Relaxed structures: Lu2MoO6

In Lu2MoO6, every Mo atom was replaced by Cr or W. Each began in the structure of Lu2MoO6, and the atoms and the lattice relaxed within its symmetry.

Lu2MoO6 (I-42m), relaxed in rev-vdW-DF2+U (VASP):
{"group": "I-42m", "cell": {"a": 4.02, "c": 15.199}, "sites": [["Lu", "4e", 0, 0, 0.3143], ["Mo", "2a", 0, 0, 0], ["O", "4d", 0, 0.5, 0.25], ["O", "8i", 0.2474, 0.2474, 0.0723]]}

Lu2CrO6 (I-42m), relaxed in PBEsol (our DFT code):
{"group": "I-42m", "cell": {"a": 3.969, "c": 14.492}, "sites": [["Cr", "2a", 0, 0, 0], ["Lu", "4e", 0, 0, 0.3179], ["O", "4d", 0, 0.5, 0.25], ["O", "8i", 0.2339, 0.2339, 0.0678]]}

Lu2CrO6 (I-42m), relaxed in rev-vdW-DF2+U (VASP):
{"group": "I-42m", "cell": {"a": 3.996, "c": 14.614}, "sites": [["Cr", "2a", 0, 0, 0], ["Lu", "4e", 0, 0, 0.3179], ["O", "4d", 0, 0.5, 0.25], ["O", "8i", 0.2341, 0.2341, 0.0679]]}

Lu2CrO6 (I-42m), relaxed in r2SCAN+rVV10 (our DFT code):
{"group": "I-42m", "cell": {"a": 3.969, "c": 14.496}, "sites": [["Cr", "2a", 0, 0, 0], ["Lu", "4e", 0, 0, 0.318], ["O", "4d", 0, 0.5, 0.25], ["O", "8i", 0.2335, 0.2335, 0.0675]]}

Lu2WO6 (I-42m), unstable to distortion according to a learned potential, relaxed in PBEsol (our DFT code):
{"group": "I-42m", "cell": {"a": 3.997, "c": 15.101}, "sites": [["Lu", "4e", 0, 0, 0.314], ["O", "4d", 0, 0.5, 0.25], ["O", "8i", 0.2485, 0.2485, 0.0723], ["W", "2a", 0, 0, 0]]}

Lu2WO6 (I-42m), unstable to distortion according to a learned potential, relaxed in r2SCAN (our DFT code):
{"group": "I-42m", "cell": {"a": 4.012, "c": 15.138}, "sites": [["Lu", "4e", 0, 0, 0.3141], ["O", "4d", 0, 0.5, 0.25], ["O", "8i", 0.2472, 0.2472, 0.0721], ["W", "2a", 0, 0, 0]]}

Lu2WO6 (I-42m), unstable to distortion according to a learned potential, relaxed in rev-vdW-DF2+U (VASP):
{"group": "I-42m", "cell": {"a": 4.026, "c": 15.216}, "sites": [["Lu", "4e", 0, 0, 0.314], ["O", "4d", 0, 0.5, 0.25], ["O", "8i", 0.2489, 0.2489, 0.0725], ["W", "2a", 0, 0, 0]]}

Lu2WO6 (I-42m), unstable to distortion according to a learned potential, relaxed in r2SCAN+rVV10 (our DFT code):
{"group": "I-42m", "cell": {"a": 3.997, "c": 15.1}, "sites": [["Lu", "4e", 0, 0, 0.3141], ["O", "4d", 0, 0.5, 0.25], ["O", "8i", 0.2481, 0.2481, 0.0721], ["W", "2a", 0, 0, 0]]}

Lu2CrO6 (I-42m), held on the lattice of Lu2MoO6, relaxed in HSE06 (our DFT code):
{"group": "I-42m", "cell": {"a": 4.02, "c": 15.127}, "sites": [["Cr", "2a", 0, 0, 0], ["Lu", "4e", 0, 0, 0.3186], ["O", "4d", 0, 0.5, 0.25], ["O", "8i", 0.2274, 0.2274, 0.0657]]}

Lu2CrO6 (I-42m), held on the lattice of Lu2MoO6, relaxed in PBEsol (our DFT code):
{"group": "I-42m", "cell": {"a": 3.992, "c": 15.06}, "sites": [["Cr", "2a", 0, 0, 0], ["Lu", "4e", 0, 0, 0.3185], ["O", "4d", 0, 0.5, 0.25], ["O", "8i", 0.2319, 0.2319, 0.0668]]}

Lu2CrO6 (I-42m), held on the lattice of Lu2MoO6, relaxed in r2SCAN (our DFT code):
{"group": "I-42m", "cell": {"a": 4.007, "c": 15.108}, "sites": [["Cr", "2a", 0, 0, 0], ["Lu", "4e", 0, 0, 0.3185], ["O", "4d", 0, 0.5, 0.25], ["O", "8i", 0.2305, 0.2305, 0.0665]]}

Lu2CrO6 (I-42m), held on the lattice of Lu2MoO6, relaxed in rev-vdW-DF2+U (VASP):
{"group": "I-42m", "cell": {"a": 4.02, "c": 15.198}, "sites": [["Cr", "2a", 0, 0, 0], ["Lu", "4e", 0, 0, 0.3185], ["O", "4d", 0, 0.5, 0.25], ["O", "8i", 0.2321, 0.2321, 0.067]]}

Lu2CrO6 (I-42m), held on the lattice of Lu2MoO6, relaxed in r2SCAN+rVV10 (our DFT code):
{"group": "I-42m", "cell": {"a": 3.992, "c": 15.07}, "sites": [["Cr", "2a", 0, 0, 0], ["Lu", "4e", 0, 0, 0.3186], ["O", "4d", 0, 0.5, 0.25], ["O", "8i", 0.2314, 0.2314, 0.0666]]}
